Computed properties of Sr2Zn2BiAsF2 (Imma)

This crystal was built from SrZnBiF (P4/nmm) by replacing 50% of the Bi by As in an ordered pattern.

How was it computed?
HSE06: hybrid DFT (our DFT code), gave the structure
r2SCAN: meta-GGA DFT (our DFT code), relaxed for itself
SevenNet-0: machine-learned potential, relaxed for itself
r2SCAN+D3(BJ): meta-GGA DFT (our DFT code), at the HSE06 geometry

Computing times, on virtual CPUs of a shared Intel Xeon server
Method | k-points | One run
HSE06 (our DFT code) | 4×4×4 | 1.7 min on 6 CPUs
r2SCAN (our DFT code) | 4×4×4 | 2.8 min on 1 CPU
r2SCAN+D3(BJ) (our DFT code) | 4×4×4 | 97 s on 4 CPUs
HISS (our DFT code) | 2×2×2 | 1.9 min on 1 CPU
SevenNet-0 | n/a | under 1 s on 1 CPU
One run is the wall time to compute the 16-atom cell from scratch, at fixed geometry with those k-points, plus any analysis of its bands, orbitals and charges, which differs between methods.

Spin-orbit coupling is left out of the properties listed below, though the crystal holds Bi.

What does the calculation predict?
Property | Method and value
Band gap (eV) | HSE06 gives 0.98, r2SCAN gives 0.58, r2SCAN+D3(BJ) gives 0.59
Formation energy (eV/atom) | HSE06 gives −1.899, r2SCAN gives −1.971, SevenNet-0 gives −1.740
Volume per atom (Å³) | HSE06 gives 21.35, r2SCAN gives 21.05, SevenNet-0 gives 22.03
Harmonic-mean electron mass (m_e) | r2SCAN gives 0.199
Harmonic-mean hole mass (m_e) | r2SCAN gives 0.31

In HSE06 the gap is direct in this ordered cell. Local-orbital PBEsol in the program CP2K disagrees on the band gap, giving 0.14 eV. PBEsol in our DFT code disagrees on the band gap, giving 0.25 eV.

What is known of its stability?
At 0 K, PBEsol in our DFT code finds it unstable against strain.

Where are the atoms?
The crystal is orthorhombic, Imma (No. 74), with a = 6.007 Å, b = 6.040 Å, c = 18.833 Å. Its sites are F 8f (0.253, 0, 0); Zn 8g (1/4, 0.019, 1/4); Sr 4e (0, 1/4, 0.5724), 4e (0, 1/4, 0.0696); As 4e (0, 1/4, 0.3334); Bi 4e (0, 3/4, 0.1590). Sr has 4 F at 2.51 to 2.52 Å.